Relaxed structures: HfPtSi

Biaxial strain was applied to HfPtSi in the (110) plane. Positive strain is tensile. Indices refer to the conventional cell of the ordered crystal (F-43m). The atoms and the rest of the lattice relaxed, so that the only stress is the imposed one.

HfPtSi (F-43m), -1% biaxial strain in the (110) plane, relaxed in PBE (VASP):
{"group": "Imm2", "cell": {"a": 4.268, "b": 4.349, "c": 6.035}, "sites": [["Hf", "2a", 0, 0, 0.9979], ["Pt", "2b", 0, 0.5, 0.7511], ["Si", "2a", 0, 0, 0.5009]]}

HfPtSi (F-43m), +1% biaxial strain in the (110) plane, relaxed in PBE (VASP):
{"group": "Imm2", "cell": {"a": 4.273, "b": 4.354, "c": 6.157}, "sites": [["Hf", "2a", 0, 0, 0.998], ["Pt", "2b", 0, 0.5, 0.7511], ["Si", "2a", 0, 0, 0.501]]}

HfPtSi (F-43m), +2% biaxial strain in the (110) plane, relaxed in PBE (VASP):
{"group": "Imm2", "cell": {"a": 4.236, "b": 4.397, "c": 6.218}, "sites": [["Hf", "2a", 0, 0, 0.996], ["Pt", "2b", 0, 0.5, 0.7521], ["Si", "2a", 0, 0, 0.5019]]}

HfPtSi (F-43m), +2% biaxial strain in the (110) plane, other dimensions held, relaxed in PBE (VASP):
{"group": "Imm2", "cell": {"a": 4.311, "b": 4.397, "c": 6.218}, "sites": [["Hf", "2a", 0, 0, 0.998], ["Pt", "2b", 0, 0.5, 0.7512], ["Si", "2a", 0, 0, 0.5008]]}
